Orthorhombic W5MoN6 from first principles

The starting structure is that of WN (P-6m2), with 1/6 of the W replaced by Mo in one ordered arrangement.

How was it computed?
VASP relaxed the cell in PBE, with PBE PAW potentials (N, Mo_sv, W_sv), a 520 eV cutoff, Gaussian smearing of 0.1 eV. A copy was also relaxed with the machine-learned potential PET-OMAD-S.

Computing times, on virtual CPUs of a shared server
Method | k-points | One run
PBE (VASP) | 11×4×7 | 5.3 min on 2 CPUs
LAK (VASP) | 11×4×7 | 6.4 min on 4 CPUs
PET-OMAD-S | n/a | under 1 s on 1 CPU
One run is the wall time to compute the 12-atom cell from scratch, at fixed geometry with those k-points, plus any analysis of its bands, orbitals and charges, which differs between methods.

The density of states is a broadened average over interpolated bands, and can be 20% or more from the value at the Fermi level itself. The k-mesh alone can make changes of about 3% in the density of states, so its trend here is hardly resolved.

Where are the atoms?
The crystal is orthorhombic (Pmm2). Its primitive cell in extended XYZ format, in Å:
12
Lattice="0 0 2.8664 8.7233 0 0 0 4.9832 0" pbc="T T T"
N 7.175 0.833 1.433
N 1.549 0.833 1.433
N 4.362 0.821 1.433
N 7.231 3.315 0
N 1.492 3.315 0
N 4.362 3.317 0
Mo 0 0.12 0
W 2.914 4.979 0
W 5.809 4.979 0
W 0 2.438 1.433
W 2.91 2.474 1.433
W 5.814 2.474 1.433

What does the calculation predict?
Method | Formation energy (eV/atom) | Volume per atom (Å³) | Bulk modulus (GPa) | Density of states within 0.4 eV of E_F (states/eV per atom)
PBE | −0.136 | 10.38 | n/a | 0.49
PET-OMAD-S | −0.340 | 10.07 | 354 | n/a

It has no band gap in PBE, and the states at the Fermi level are mainly W d and Mo d.

What is known of its stability?
At 0 K, PET-OMAD-S finds no imaginary vibration in a supercell of 48 atoms.